Relaxed structures: Ru3Rh2Co2

In Ru3Rh2Co2, every Rh atom was replaced by Ni, Cu or Ag. Each began in the structure of Ru3Rh2Co2, and the atoms and the lattice relaxed within its symmetry.

Ru3Cu2Co2 (C2/m), held on the lattice of Ru3Rh2Co2, spin-polarized, relaxed in PBEsol (VASP):
{"group": "C2/m", "cell": {"a": 11.351, "b": 2.629, "c": 6.356, "beta": 111.65}, "sites": [["Co", "4i", 0.1447, 0, 0.4289], ["Cu", "4i", 0.2172, 0.5, 0.1483], ["Ru", "2a", 0, 0, 0], ["Ru", "4i", 0.0639, 0.5, 0.7015]]}
